Relaxed structures: CoCrS2Br2

Sheets with different numbers of (001) layers were taken from layered CoCrS2Br2, stacked as in the bulk. Indices refer to the conventional cell of the ordered crystal (Pmm2). Each sheet stands free in vacuum, and its atoms and in-plane lattice relaxed.

A sheet of CoCrS2Br2 (Pmm2), 1 layer, spin-polarized, relaxed in rVV10:
6
Lattice="3.4877 0 0 0 4.6303 0 0 0 18.5558" pbc="T T F"
Br 0 0 6.479
Co 1.744 0 8.19
S 1.744 2.315 8.634
S 0 0 9.667
Cr 0 2.315 10.239
Br 1.744 2.315 12.076

A sheet of CoCrS2Br2 (Pmm2), 2 layers, spin-polarized, relaxed in rVV10:
12
Lattice="3.4931 0 0 0 4.6364 0 0 0 26.4168" pbc="T T F"
Br 0 0 6.464
Co 1.747 0 8.173
S 1.747 2.318 8.613
S 0 0 9.652
Cr 0 2.318 10.214
Br 1.747 2.318 12.044
Br 0 0 14.373
Co 1.747 0 16.075
S 1.747 2.318 16.511
S 0 0 17.552
Cr 0 2.318 18.116
Br 1.747 2.318 19.951
